Relaxed structures: BaSrZn2Sn2

In BaSrZn2Sn2, every Sn atom was replaced by Si or In. Each began in the structure of BaSrZn2Sn2, and the atoms and the lattice relaxed within its symmetry.

BaSrZn2Sn2 (P-3m1), relaxed in rev-vdW-DF2 (VASP):
{"group": "P-3m1", "cell": {"a": 4.677, "c": 9.315}, "sites": [["Ba", "1a", 0, 0, 0], ["Sn", "2d", "1/3", "2/3", 0.7404], ["Sr", "1b", 0, 0, 0.5], ["Zn", "2d", "1/3", "2/3", 0.2689]]}

BaSrZn2Sn2 (P-3m1), relaxed in SG4 (VASP):
{"group": "P-3m1", "cell": {"a": 4.637, "c": 9.236}, "sites": [["Ba", "1a", 0, 0, 0], ["Sn", "2d", "1/3", "2/3", 0.7399], ["Sr", "1b", 0, 0, 0.5], ["Zn", "2d", "1/3", "2/3", 0.2675]]}

BaSrZn2Sn2 (P-3m1), relaxed in HSE12 (our DFT code):
{"group": "P-3m1", "cell": {"a": 4.683, "c": 9.501}, "sites": [["Ba", "1a", 0, 0, 0], ["Sn", "2d", "1/3", "2/3", 0.7404], ["Sr", "1b", 0, 0, 0.5], ["Zn", "2d", "1/3", "2/3", 0.2666]]}

BaSrZn2Si2 (P-3m1), relaxed in PBEsol (our DFT code):
{"group": "P-3m1", "cell": {"a": 4.263, "c": 9.322}, "sites": [["Ba", "1a", 0, 0, 0], ["Si", "2d", "1/3", "2/3", 0.7391], ["Sr", "1b", 0, 0, 0.5], ["Zn", "2d", "1/3", "2/3", 0.2619]]}

BaSrZn2Si2 (P-3m1), relaxed in SG4 (VASP):
{"group": "P-3m1", "cell": {"a": 4.269, "c": 9.298}, "sites": [["Ba", "1a", 0, 0, 0], ["Si", "2d", "1/3", "2/3", 0.7395], ["Sr", "1b", 0, 0, 0.5], ["Zn", "2d", "1/3", "2/3", 0.2616]]}

BaSrZn2Si2 (P-3m1), relaxed in r2SCAN+SOC (our DFT code):
{"group": "P-3m1", "cell": {"a": 4.309, "c": 9.445}, "sites": [["Ba", "1a", 0, 0, 0], ["Si", "2d", "1/3", "2/3", 0.739], ["Sr", "1b", 0, 0, 0.5], ["Zn", "2d", "1/3", "2/3", 0.2629]]}

BaSrZn2Si2 (P-3m1), relaxed in HSE06 (our DFT code):
{"group": "P-3m1", "cell": {"a": 4.358, "c": 9.332}, "sites": [["Ba", "1a", 0, 0, 0], ["Si", "2d", "1/3", "2/3", 0.7397], ["Sr", "1b", 0, 0, 0.5], ["Zn", "2d", "1/3", "2/3", 0.2635]]}

BaSrZn2Si2 (P-3m1), relaxed in HSE12 (our DFT code):
{"group": "P-3m1", "cell": {"a": 4.362, "c": 9.301}, "sites": [["Ba", "1a", 0, 0, 0], ["Si", "2d", "1/3", "2/3", 0.7398], ["Sr", "1b", 0, 0, 0.5], ["Zn", "2d", "1/3", "2/3", 0.2639]]}

BaSrZn2In2 (P-3m1), relaxed in PBEsol (our DFT code):
{"group": "P-3m1", "cell": {"a": 4.853, "c": 8.193}, "sites": [["Ba", "1a", 0, 0, 0], ["In", "2d", "1/3", "2/3", 0.7134], ["Sr", "1b", 0, 0, 0.5], ["Zn", "2d", "1/3", "2/3", 0.2946]]}

BaSrZn2In2 (P-3m1), relaxed in rev-vdW-DF2 (VASP):
{"group": "P-3m1", "cell": {"a": 4.905, "c": 8.275}, "sites": [["Ba", "1a", 0, 0, 0], ["In", "2d", "1/3", "2/3", 0.7173], ["Sr", "1b", 0, 0, 0.5], ["Zn", "2d", "1/3", "2/3", 0.2903]]}

BaSrZn2In2 (P-3m1), relaxed in SG4 (VASP):
{"group": "P-3m1", "cell": {"a": 4.869, "c": 8.177}, "sites": [["Ba", "1a", 0, 0, 0], ["In", "2d", "1/3", "2/3", 0.7126], ["Sr", "1b", 0, 0, 0.5], ["Zn", "2d", "1/3", "2/3", 0.2949]]}

BaSrZn2In2 (P-3m1), relaxed in r2SCAN+SOC (our DFT code):
{"group": "P-3m1", "cell": {"a": 4.897, "c": 8.393}, "sites": [["Ba", "1a", 0, 0, 0], ["In", "2d", "1/3", "2/3", 0.7136], ["Sr", "1b", 0, 0, 0.5], ["Zn", "2d", "1/3", "2/3", 0.2941]]}

BaSrZn2In2 (P-3m1), relaxed in HSE06 (our DFT code):
{"group": "P-3m1", "cell": {"a": 4.965, "c": 8.272}, "sites": [["Ba", "1a", 0, 0, 0], ["In", "2d", "1/3", "2/3", 0.7125], ["Sr", "1b", 0, 0, 0.5], ["Zn", "2d", "1/3", "2/3", 0.2934]]}

BaSrZn2In2 (P-3m1), relaxed in HSE12 (our DFT code):
{"group": "P-3m1", "cell": {"a": 4.962, "c": 8.265}, "sites": [["Ba", "1a", 0, 0, 0], ["In", "2d", "1/3", "2/3", 0.7117], ["Sr", "1b", 0, 0, 0.5], ["Zn", "2d", "1/3", "2/3", 0.2942]]}
